Relaxed structures: TaW3Se6Te2

One point defect at a time was put into TaW3Se6Te2: Te vacancy; W vacancy (next to 6 Se). The perfect cell has 36 atoms. Its lattice was held, and the atoms relaxed.

TaW3Se6Te2 (P-6m2), relaxed in r2SCAN+rVV10:
{"group": "P-6m2", "cell": {"a": 3.395, "c": 26.734}, "sites": [["Se", "2g", 0, 0, 0.1818], ["Se", "2i", "2/3", "1/3", 0.0629], ["Se", "2i", "2/3", "1/3", 0.4389], ["Ta", "1a", 0, 0, 0], ["Te", "2g", 0, 0, 0.3122], ["W", "1b", 0, 0, 0.5], ["W", "2i", "2/3", "1/3", 0.2423]]}

TaW3Se6Te2 (P-6m2), relaxed in rVV10:
{"group": "P-6m2", "cell": {"a": 3.448, "c": 26.814}, "sites": [["Se", "2g", 0, 0, 0.1808], ["Se", "2i", "2/3", "1/3", 0.0638], ["Se", "2i", "2/3", "1/3", 0.438], ["Ta", "1a", 0, 0, 0], ["Te", "2g", 0, 0, 0.3132], ["W", "1b", 0, 0, 0.5], ["W", "2i", "2/3", "1/3", 0.2423]]}

A neutral Te vacancy in TaW3Se6Te2 (P-6m2), 36-atom cell, relaxed in r2SCAN+rVV10:
{"group": "P31m", "cell": {"a": 5.881, "c": 26.734}, "sites": [["Se", "1a", 0, 0, 0.1787], ["Se", "1a", 0, 0, 0.8179], ["Se", "2b", "1/3", "2/3", 0.1852], ["Se", "2b", "1/3", "2/3", 0.8179], ["Se", "3c", 0, 0.3327, 0.4382], ["Se", "3c", 0, 0.3333, 0.9371], ["Se", "3c", 0, 0.3336, 0.0629], ["Se", "3c", 0, 0.3336, 0.5604], ["Ta", "1a", 0, 0, 0], ["Ta", "2b", "1/3", "2/3", 0], ["Te", "1a", 0, 0, 0.6875], ["Te", "2b", "1/3", "2/3", 0.3124], ["Te", "2b", "1/3", "2/3", 0.6875], ["W", "1a", 0, 0, 0.4995], ["W", "2b", "1/3", "2/3", 0.4993], ["W", "3c", 0, 0.3071, 0.2435], ["W", "3c", 0, 0.3333, 0.7574]]}

A neutral Te vacancy in TaW3Se6Te2 (P-6m2), 36-atom cell, relaxed in rVV10:
{"group": "P31m", "cell": {"a": 5.972, "c": 26.814}, "sites": [["Se", "1a", 0, 0, 0.1812], ["Se", "1a", 0, 0, 0.8226], ["Se", "2b", "1/3", "2/3", 0.1812], ["Se", "2b", "1/3", "2/3", 0.815], ["Se", "3c", 0, 0.6664, 0.936], ["Se", "3c", 0, 0.6664, 0.439], ["Se", "3c", 0, 0.6667, 0.0636], ["Se", "3c", 0, 0.6674, 0.5631], ["Ta", "1a", 0, 0, 0.9998], ["Ta", "2b", "1/3", "2/3", 0.9998], ["Te", "1a", 0, 0, 0.3136], ["Te", "2b", "1/3", "2/3", 0.3136], ["Te", "2b", "1/3", "2/3", 0.6863], ["W", "1a", 0, 0, 0.5009], ["W", "2b", "1/3", "2/3", 0.5011], ["W", "3c", 0, 0.6667, 0.2426], ["W", "3c", 0, 0.6958, 0.756]]}

A neutral W vacancy (next to 6 Se) in TaW3Se6Te2 (P-6m2), 36-atom cell, relaxed in r2SCAN+rVV10:
{"group": "P-62m", "cell": {"a": 5.881, "c": 26.734}, "sites": [["Se", "2e", 0, 0, 0.1833], ["Se", "4h", "1/3", "2/3", 0.1832], ["Se", "6i", 0, 0.3333, 0.0629], ["Se", "6i", 0, 0.3506, 0.4392], ["Ta", "1a", 0, 0, 0], ["Ta", "2c", "1/3", "2/3", 0], ["Te", "2e", 0, 0, 0.3137], ["Te", "4h", "1/3", "2/3", 0.3137], ["W", "2d", "1/3", "2/3", 0.5], ["W", "6i", 0, 0.3338, 0.2436]]}

A neutral W vacancy (next to 6 Se) in TaW3Se6Te2 (P-6m2), 36-atom cell, relaxed in rVV10:
{"group": "P-62m", "cell": {"a": 5.972, "c": 26.814}, "sites": [["Se", "2e", 0, 0, 0.1823], ["Se", "4h", "1/3", "2/3", 0.1821], ["Se", "6i", 0, 0.6527, 0.4385], ["Se", "6i", 0, 0.6667, 0.0639], ["Ta", "1a", 0, 0, 0], ["Ta", "2c", "1/3", "2/3", 0], ["Te", "2e", 0, 0, 0.3146], ["Te", "4h", "1/3", "2/3", 0.3148], ["W", "2d", "1/3", "2/3", 0.5], ["W", "6i", 0, 0.6661, 0.2434]]}
